Relaxed structures: Zn2TiO4

In Zn2TiO4, one Zn atom in 8 (4-fold site) was replaced by Al, Cu or Ga. All runs used one cell of 28 atoms, in which the atoms and the lattice relaxed.

Zn2TiO4 (P4122), relaxed in PBE (VASP):
{"group": "P4_122", "cell": {"a": 6.08, "c": 8.491}, "sites": [["O", "8d", 0.0262, 0.266, 0.749], ["O", "8d", 0.2666, 0.4854, 0.982], ["Ti", "4b", 0.2388, 0.5, 0.75], ["Zn", "4a", 0, 0.2449, 0], ["Zn", "4c", 0.2531, 0.2531, 0.375]]}

Al substituting for Zn (4-fold site) in Zn2TiO4 (P4122), 1 in 8, spin-polarized, relaxed in PBE (VASP):
{"group": "C2", "cell": {"a": 8.519, "b": 8.571, "c": 8.476, "beta": 90.01}, "sites": [["Al", "2b", 0, 0.7475, 0.5], ["O", "4c", 0.1116, 0.3807, 0.3869], ["O", "4c", 0.1122, 0.6227, 0.1049], ["O", "4c", 0.1149, 0.6211, 0.6306], ["O", "4c", 0.1173, 0.8544, 0.8762], ["O", "4c", 0.118, 0.1446, 0.6235], ["O", "4c", 0.128, 0.3928, 0.8545], ["O", "4c", 0.1347, 0.869, 0.3866], ["O", "4c", 0.1447, 0.1223, 0.131], ["Ti", "4c", 0.121, 0.3667, 0.6188], ["Ti", "4c", 0.1303, 0.6305, 0.8761], ["Zn", "2a", 0, 0.2567, 0], ["Zn", "4c", 0.1239, 0.877, 0.1287], ["Zn", "4c", 0.126, 0.1152, 0.3781], ["Zn", "4c", 0.2478, 0.0008, 0.7536]]}

Cu substituting for Zn (4-fold site) in Zn2TiO4 (P4122), 1 in 8, spin-polarized, relaxed in PBE (VASP):
{"group": "C2", "cell": {"a": 8.597, "b": 8.598, "c": 8.476, "beta": 90.17}, "sites": [["Cu", "2b", 0, 0.7464, 0.5], ["O", "4c", 0.1095, 0.3752, 0.3925], ["O", "4c", 0.1095, 0.6241, 0.1074], ["O", "4c", 0.1189, 0.1456, 0.6265], ["O", "4c", 0.1195, 0.8539, 0.8743], ["O", "4c", 0.1237, 0.3915, 0.8576], ["O", "4c", 0.125, 0.6092, 0.6405], ["O", "4c", 0.1465, 0.1205, 0.1239], ["O", "4c", 0.1469, 0.8805, 0.3748], ["Ti", "4c", 0.1304, 0.6302, 0.8756], ["Ti", "4c", 0.1309, 0.3692, 0.6245], ["Zn", "2a", 0, 0.2538, 0], ["Zn", "4c", 0.1226, 0.878, 0.1248], ["Zn", "4c", 0.1231, 0.1227, 0.3754], ["Zn", "4c", 0.2474, 0.4994, 0.2509]]}

Ga substituting for Zn (4-fold site) in Zn2TiO4 (P4122), 1 in 8, spin-polarized, relaxed in PBE (VASP):
{"group": "C2", "cell": {"a": 8.557, "b": 8.6, "c": 8.501, "beta": 90.1}, "sites": [["Ga", "2b", 0, 0.7483, 0.5], ["O", "4c", 0.1117, 0.6223, 0.106], ["O", "4c", 0.1121, 0.3808, 0.3881], ["O", "4c", 0.1177, 0.8531, 0.8759], ["O", "4c", 0.118, 0.1448, 0.6241], ["O", "4c", 0.1204, 0.6163, 0.6348], ["O", "4c", 0.1272, 0.3927, 0.856], ["O", "4c", 0.1388, 0.8741, 0.3802], ["O", "4c", 0.1445, 0.1221, 0.1285], ["Ti", "4c", 0.1196, 0.3668, 0.6207], ["Ti", "4c", 0.1322, 0.6292, 0.8792], ["Zn", "2a", 0, 0.2571, 0], ["Zn", "4c", 0.1233, 0.8771, 0.1272], ["Zn", "4c", 0.1254, 0.1179, 0.3772], ["Zn", "4c", 0.2476, 0.0001, 0.7531]]}
